Al2SnSi3O11 (P1)

Al2SnSi3O11 was modelled from Al2Si4O11 (P-1) by replacing 25% of the Si by Sn in an ordered pattern.

VASP relaxed the cell in r2SCAN+D3(BJ), with PBE PAW potentials (O, Al, Si, Sn_d), a 520 eV cutoff, Gaussian smearing of 0.02 eV. That geometry also served for the hybrid HSE06+D3(BJ) (VASP). A copy was also relaxed with rev-vdW-DF2 (VASP).

Computing times, on virtual CPUs of a shared AMD EPYC server
Method | k-points | One run
r2SCAN+D3(BJ) (VASP) | 5×5×2 | not given
r2SCAN+D3(BJ) (GPAW) | 5×5×2 | 33 min on 8 CPUs
rev-vdW-DF2 (VASP) | 5×5×2 | not given
mBJ (VASP) | 5×5×2 | not given
MGGAC (VASP) | 5×5×2 | not given
HSE06+D3(BJ) (VASP) | 3×3×1 | not given
HSEsol (VASP) | 3×3×1 | not given
One run is the wall time to compute the 17-atom cell from scratch, at fixed geometry with those k-points, plus any analysis of its bands, orbitals and charges, which differs between methods.

The crystal is triclinic, P1 (No. 1), with a = 5.234 Å, b = 5.262 Å, c = 9.402 Å, α = 85.6°, β = 80.0°, γ = 61.7°. Its sites are O (0.012, 0.976, 0.010), (0.061, 0.293, 0.366), (0.923, 0.838, 0.621), (0.078, 0.497, 0.887), (0.857, 0.508, 0.127), (0.358, 0.142, 0.620), (0.572, 0.804, 0.366), (0.597, 0.576, 0.678), (0.557, 0.320, 0.334), (0.442, 0.081, 0.126), (0.543, 0.958, 0.871); Al (0.172, 0.190, 0.003), (0.800, 0.816, 0.004); Sn (0.256, 0.520, 0.690); Si (0.760, 0.479, 0.298), (0.408, 0.127, 0.301), (0.604, 0.875, 0.698). Al has 5 O at 1.68 to 1.99 Å; Si has 4 O at 1.62 to 1.65 Å; Sn has 4 O at 1.92 to 1.95 Å.

Property | r2SCAN+D3(BJ) | HSE06+D3(BJ) | rev-vdW-DF2
Band gap (eV) | 2.98 | 4.20 | 2.20
Formation energy (eV/atom) | −2.830 | n/a | −2.712
Volume per atom (Å³) | 13.20 | n/a | 13.56
Harmonic-mean electron mass (m_e) | 0.708 | n/a | 0.699

In r2SCAN+D3(BJ) the gap is direct; the valence edge is mainly O p; the conduction edge is mainly Sn s, O p and O s.